Relaxed structures: Pb5Sn2Se7

One point defect at a time was put into Pb5Sn2Se7: Pb-on-Se antisite (next to 4 Pb and 2 Sn); Se vacancy (next to 5 Pb and 1 Sn). The perfect cell has 28 atoms. Its lattice was held, and the atoms relaxed.

A neutral Pb-on-Se antisite (next to 4 Pb and 2 Sn) in Pb5Sn2Se7 (P-1), 28-atom cell, relaxed in PBEsol:
28
Lattice="6.7765 3.028 -0.0003 6.7803 -9.0926 0 -5.4226 3.0322 -9.4887" pbc="T T T"
Pb 1.34 3.021 -9.477
Se 1.364 6.039 -9.457
Pb 1.342 -3.033 -9.408
Se 4.074 -3.027 -8.059
Pb 4.091 -0.008 -8.147
Pb -2.671 3.048 -8.144
Se 4.03 3.02 -8.051
Se 0.01 3.022 -6.772
Pb 6.828 -3.045 -6.742
Pb 0.025 0.017 -6.749
Se 6.759 -0.004 -6.723
Se 2.788 -6.038 -5.438
Sn 2.738 -3.051 -5.427
Se 2.774 0.027 -5.44
Sn 2.762 2.996 -5.441
Sn 5.374 -5.997 -4.06
Se 5.32 -3.069 -4.079
Sn 5.408 0.036 -4.077
Se 5.345 2.964 -4.103
Pb 8.104 -6.077 -2.775
Se 8.102 -0.015 -2.795
Pb 8.113 -2.982 -2.722
Pb 1.346 -0.073 -2.726
Se 4.091 -6.019 -1.435
Se 4.098 0.022 -1.433
Pb 10.882 -6.041 -1.314
Pb 4.041 -3.019 -1.333
Se 6.753 -3.05 -0.006

A neutral Se vacancy (next to 5 Pb and 1 Sn) in Pb5Sn2Se7 (P-1), 28-atom cell, relaxed in PBEsol:
27
Lattice="6.7765 3.028 -0.0003 6.7803 -9.0926 0 -5.4226 3.0322 -9.4887" pbc="T T T"
Se -5.39 3.022 -9.481
Pb 1.483 3.036 -9.451
Se 4.06 -3.021 -8.095
Pb 4.085 0.042 -8.139
Pb -2.664 2.967 -8.142
Se 0.015 -3.015 -6.752
Pb -0.126 0.007 -6.845
Pb 6.772 -3.032 -6.721
Se 0.041 3.031 -6.73
Se 2.773 -6.069 -5.417
Sn 2.714 -3.027 -5.399
Se 2.709 -0.005 -5.449
Sn 2.727 3.021 -5.421
Sn 5.397 -6.064 -4.083
Sn 5.37 -0.009 -4.094
Se 5.384 3.037 -4.107
Se 5.334 -3.012 -4.04
Se 8.172 -6.076 -2.842
Se 8.112 -0.008 -2.753
Pb 8.1 -3.023 -2.732
Pb 1.362 -0.013 -2.716
Se 4.085 -6.051 -1.414
Pb 10.85 -6.057 -1.352
Se 4.159 -0.009 -1.369
Pb 3.969 -3.016 -1.207
Pb 6.781 -6.065 -0.005
Se 6.775 -3.038 -0.012
